Relaxed structures: MgZnO2

In MgZnO2, one O atom in 12 (site 3 of 6) was replaced by N or F. All runs used one cell of 24 atoms, in which the atoms and the lattice relaxed.

MgZnO2 (Pm), relaxed in PBEsol (VASP):
{"group": "Pm", "cell": {"a": 5.198, "b": 3.005, "c": 7.333, "beta": 90.0}, "sites": [["Mg", "1a", 0.1662, 0, 0.3317], ["Mg", "1b", 0.3331, 0.5, 0.6668], ["Mg", "1b", 0.667, 0.5, 0.3353], ["O", "1a", 0.1696, 0, 0.8301], ["O", "1a", 0.4958, 0, 0.4982], ["O", "1a", 0.833, 0, 0.1725], ["O", "1b", 0.0038, 0.5, 0.4956], ["O", "1b", 0.3334, 0.5, 0.172], ["O", "1b", 0.6645, 0.5, 0.8321], ["Zn", "1a", 0.5009, 0, 0.003], ["Zn", "1a", 0.8333, 0, 0.6637], ["Zn", "1b", 0.9993, 0.5, 0.999]]}

N substituting for O (site 3 of 6) in MgZnO2 (Pm), 1 in 12, spin-polarized, relaxed in PBEsol (VASP):
24
Lattice="-5.2161 3.0039 -0.0267 5.2161 3.0039 0.0267 -0.0378 -3.0039 -7.3559" pbc="T T T"
Zn -0.042 0 -7.347
Zn -0.036 3.004 -7.335
O -0.955 -1.495 -6.153
O -3.482 0 -6.162
O -0.955 1.495 -6.153
O 1.658 0 -6.043
Mg -1.761 0 -4.912
Mg 3.446 0 -4.897
Zn -4.388 1.475 -4.876
Zn 0.828 1.529 -4.85
O -2.582 1.504 -3.675
N 0.018 3.004 -3.729
O -0.033 0 -3.637
O 2.634 1.5 -3.648
Mg -3.476 3.004 -2.489
Mg -0.869 1.502 -2.437
Mg 1.739 3.004 -2.449
Mg -0.869 4.506 -2.437
O -1.739 3.004 -1.293
O 0.876 1.495 -1.242
O 3.46 3.004 -1.237
O 0.876 4.513 -1.242
Zn -2.617 1.504 -0.04
Zn 2.599 1.5 -0.013

F substituting for O (site 3 of 6) in MgZnO2 (Pm), 1 in 12, relaxed in PBEsol (VASP):
24
Lattice="-5.2488 3.0421 0.0285 5.2488 3.0421 -0.0285 0.0402 -3.0421 -7.4244" pbc="T T T"
Zn 0.055 3.042 -7.384
O 1.831 0 -6.257
O -0.838 -1.533 -6.111
O -3.457 0 -6.137
O -0.838 1.533 -6.111
Zn 0.964 -1.433 -5.04
Mg 3.49 0 -5.02
Zn 0.964 1.433 -5.04
Mg -1.712 0 -4.934
O -0.013 0 -3.665
O -2.59 1.521 -3.682
O 2.659 1.521 -3.711
F -0.124 3.042 -3.522
Mg 1.744 0 -2.51
Mg 1.805 3.042 -2.454
Mg -0.89 1.465 -2.401
Mg 4.359 1.577 -2.43
O 0.88 1.534 -1.322
O -1.737 3.042 -1.293
O 3.51 3.042 -1.28
O 0.88 4.55 -1.322
Zn -2.621 1.552 -0.021
Zn -0.008 3.042 -0.029
Zn -2.621 4.532 -0.021
